Crystal record: Hf2AlTiC4 (Pmmm)

This crystal was derived from Hf2ZrTiC4 (Pmmm; itself made from HfZrC2 by substitution) by replacing Zr by Al.

GPAW relaxed the cell in LDA, with GPAW's LDA PAW data sets, plane waves to 550 eV, Gaussian smearing of 0.1 eV. A copy was also relaxed with the machine-learned potential MACE-MPA-0.

Computing times, on virtual CPUs of a shared server
Method | k-points | One run
LDA (GPAW) | 11×8×6 | 3.4 min on 2 CPUs
r2SCAN (VASP) | 11×8×6 | not given
MACE-MPA-0 | n/a | under 1 s on 1 CPU
One run is the wall time to compute the 8-atom cell from scratch, at fixed geometry with those k-points, plus any analysis of its bands, orbitals and charges, which differs between methods.

The density of states is a broadened average over interpolated bands, and can be 20% or more from the value at the Fermi level itself. The formation energy's elemental references include diamond-cubic C.

The crystal is orthorhombic (Pmmm). Its primitive cell in extended XYZ format, in Å:
8
Lattice="3.1554 0 0 0 4.3974 0 0 0 6.3366" pbc="T T T"
C 0 2.199 4.812
C 1.578 0 0
C 0 2.199 1.525
C 1.578 0 3.168
Ti 1.578 2.199 0
Al 1.578 2.199 3.168
Hf 0 0 4.741
Hf 0 0 1.596

Method | Formation energy (eV/atom) | Volume per atom (Å³) | Bulk modulus (GPa) | Density of states at E_F (states/eV per atom)
LDA | −0.479 | 10.99 | n/a | 0.32
MACE-MPA-0 | −0.520 | 11.56 | 214 | n/a

It has no band gap in LDA.

At 0 K, MACE-MPA-0 finds no imaginary vibration in a supercell of 32 atoms.